Crystal record: SrZrAl2Ge2 (Imm2)

The starting structure is that of PrAlGe (I4_1md), with Pr replaced by equal parts of Sr and Zr in one ordered arrangement.

The geometry is from PBE (Quantum ESPRESSO, 50 Ry cutoff) under symmetry constraints. Values from the machine-learned potential PET-OMAD-S follow a separate relaxation.

Computing times, on virtual CPUs of a shared server
Method | k-points | One run
PBE (Quantum ESPRESSO) | 10×10×10 | 2.1 min on 8 CPUs
PET-OMAD-S | n/a | under 1 s on 1 CPU
One run is the wall time to compute the 6-atom cell from scratch, at fixed geometry with those k-points, plus any analysis of its bands, orbitals and charges, which differs between methods.

The density of states is a broadened average over interpolated bands, and can be 20% or more from the value at the Fermi level itself.

data_SrZrAl2Ge2
_symmetry_space_group_name_H-M 'Imm2'
_symmetry_Int_Tables_number 44
_cell_length_a 4.133
_cell_length_b 4.247
_cell_length_c 14.642
_cell_angle_alpha 90
_cell_angle_beta 90
_cell_angle_gamma 90
loop_
_atom_site_label
_atom_site_fract_x
_atom_site_fract_y
_atom_site_fract_z
Al1 0 0 0.6633
Al2 0 0.5 0.4234
Ge1 0 0.5 0.2485
Ge2 0 0 0.5024
Sr1 0.5 0 0.3317
Zr1 0 0 0.0838

At 0 K, PET-OMAD-S finds no imaginary vibration in a supercell of 24 atoms.

Property | Method and value
Formation energy (eV/atom) | PBE gives −0.331, PET-OMAD-S gives −0.366
Volume per atom (Å³) | PBE gives 21.42, PET-OMAD-S gives 20.68
Bulk modulus (GPa) | PET-OMAD-S gives 76
Density of states at E_F (states/eV per atom) | PBE gives 0.27

It has no band gap in PBE.